Relaxed structures: HfC

A uniaxial stress strained HfC along [001]. Positive strain is tensile. The atoms and the rest of the lattice relaxed, so that the only stress is the imposed one.

HfC (Fm-3m), -1% uniaxial strain along [001], relaxed in PBE (GPAW):
{"group": "I4/mmm", "cell": {"a": 3.299, "c": 4.61}, "sites": [["C", "2b", 0, 0, 0.5], ["Hf", "2a", 0, 0, 0]]}

HfC (Fm-3m), -1% uniaxial strain along [001], relaxed in PBEsol (our DFT code):
{"group": "I4/mmm", "cell": {"a": 3.263, "c": 4.561}, "sites": [["C", "2b", 0, 0, 0.5], ["Hf", "2a", 0, 0, 0]]}

HfC (Fm-3m), -2% uniaxial strain along [001], relaxed in PBE (GPAW):
{"group": "I4/mmm", "cell": {"a": 3.305, "c": 4.564}, "sites": [["C", "2b", 0, 0, 0.5], ["Hf", "2a", 0, 0, 0]]}

HfC (Fm-3m), -2% uniaxial strain along [001], relaxed in PBEsol (our DFT code):
{"group": "I4/mmm", "cell": {"a": 3.269, "c": 4.515}, "sites": [["C", "2b", 0, 0, 0.5], ["Hf", "2a", 0, 0, 0]]}

HfC (Fm-3m), -3% uniaxial strain along [001], relaxed in PBE (GPAW):
{"group": "I4/mmm", "cell": {"a": 3.311, "c": 4.517}, "sites": [["C", "2b", 0, 0, 0.5], ["Hf", "2a", 0, 0, 0]]}

HfC (Fm-3m), -3% uniaxial strain along [001], relaxed in r2SCAN (our DFT code):
{"group": "I4/mmm", "cell": {"a": 3.299, "c": 4.501}, "sites": [["C", "2b", 0, 0, 0.5], ["Hf", "2a", 0, 0, 0]]}

HfC (Fm-3m), -3% uniaxial strain along [001], relaxed in optB88-vdW (SIESTA):
{"group": "I4/mmm", "cell": {"a": 3.309, "c": 4.515}, "sites": [["C", "2b", 0, 0, 0.5], ["Hf", "2a", 0, 0, 0]]}

HfC (Fm-3m), -3% uniaxial strain along [001], other dimensions held, relaxed in PBE (GPAW):
{"group": "I4/mmm", "cell": {"a": 3.293, "c": 4.517}, "sites": [["C", "2b", 0, 0, 0.5], ["Hf", "2a", 0, 0, 0]]}

HfC (Fm-3m), -3% uniaxial strain along [001], other dimensions held, relaxed in PBEsol (our DFT code):
{"group": "I4/mmm", "cell": {"a": 3.258, "c": 4.469}, "sites": [["C", "2b", 0, 0, 0.5], ["Hf", "2a", 0, 0, 0]]}
